Relaxed structures: CuGaO2

The crystal structure of CuGaO2 was changed from R-3m to P63/mmc or I-42d. The composition was held, and the atoms and the lattice relaxed within each structure's symmetry.

CuGaO2 (R-3m), relaxed in mBEEF (VASP):
{"group": "R-3m", "cell": {"a": 2.986, "c": 17.241}, "sites": [["Cu", "3a", 0, 0, 0], ["Ga", "3b", 0, 0, 0.5], ["O", "6c", 0, 0, 0.1085]]}

CuGaO2 (P63/mmc), relaxed in LDA (GPAW):
{"group": "P6_3/mmc", "cell": {"a": 2.962, "c": 11.372}, "sites": [["Cu", "2c", "1/3", "2/3", 0.25], ["Ga", "2a", 0, 0, 0], ["O", "4f", "1/3", "2/3", 0.0895]]}

CuGaO2 (P63/mmc), relaxed in mBEEF (VASP):
{"group": "P6_3/mmc", "cell": {"a": 2.974, "c": 11.532}, "sites": [["Cu", "2c", "1/3", "2/3", 0.25], ["Ga", "2a", 0, 0, 0], ["O", "4f", "1/3", "2/3", 0.0877]]}

CuGaO2 (I-42d), unstable to distortion according to a learned potential, relaxed in r2SCAN (VASP):
{"group": "I-42d", "cell": {"a": 4.655, "c": 8.727}, "sites": [["Cu", "4a", 0, 0, 0], ["Ga", "4b", 0, 0, 0.5], ["O", "8d", 0.2064, 0.75, 0.625]]}

CuGaO2 (I-42d), unstable to distortion according to a learned potential, relaxed in mBEEF (VASP):
{"group": "I-42d", "cell": {"a": 4.695, "c": 8.663}, "sites": [["Cu", "4a", 0, 0, 0], ["Ga", "4b", 0, 0, 0.5], ["O", "8d", 0.2016, 0.75, 0.625]]}
